Computed properties of Ba2Ca2Zn2BiAs3 (Cm)

Ba2Ca2Zn2BiAs3 was derived from BaCaZnBi2 (Cmc21) by replacing 75% of the Bi by As in an ordered pattern.

r2SCAN: meta-GGA DFT (our DFT code), gave the structure
HSE06: hybrid DFT (VASP), at the r2SCAN geometry
PBEsol: plane-wave DFT (our DFT code), relaxed for itself

Computing times, on virtual CPUs of a shared Intel Xeon server
Method | k-points | One run
r2SCAN (our DFT code) | 5×3×5 | 3.7 min on 2 CPUs
PBEsol (our DFT code) | 5×3×5 | 2.5 min on 1 CPU
HSE06 (VASP) | 3×2×3 | not given
One run is the wall time to compute the 10-atom cell from scratch, at fixed geometry with those k-points, plus any analysis of its bands, orbitals and charges, which differs between methods.

Spin-orbit coupling is left out of the properties listed below, though the crystal holds Bi.

data_Ba2Ca2Zn2BiAs3
_symmetry_space_group_name_H-M 'Cm'
_symmetry_Int_Tables_number 8
_cell_length_a 17.258
_cell_length_b 4.441
_cell_length_c 7.451
_cell_angle_alpha 90
_cell_angle_beta 90.82
_cell_angle_gamma 90
loop_
_atom_site_label
_atom_site_fract_x
_atom_site_fract_y
_atom_site_fract_z
Ca1 0.979 0 0.1877
Ca2 0.0288 0 0.7053
Zn1 0.5894 0 0.3424
Zn2 0.4137 0 0.8693
Ba1 0.7858 0 0.5312
Ba2 0.2094 0 0.028
As1 0.8445 0 0.9496
As2 0.1536 0 0.4401
As3 0.5599 0 0.9863
Bi1 0.4358 0 0.4804

Property | r2SCAN | HSE06 | PBEsol
Band gap (eV) | 0.50 | 0.80 | 0.13
Formation energy (eV/atom) | −1.090 | n/a | −0.920
Volume per atom (Å³) | 28.55 | n/a | 27.51
Harmonic-mean hole mass (m_e) | 0.26 | n/a | n/a

In r2SCAN the valence edge is mainly Bi p and As p.

At 0 K, r2SCAN finds no imaginary vibration at the zone centre. Its r2SCAN energy of mixing from BaCaZnBi2 and BaCaZnAs2 in the Cmc21 structure is +28 meV/atom.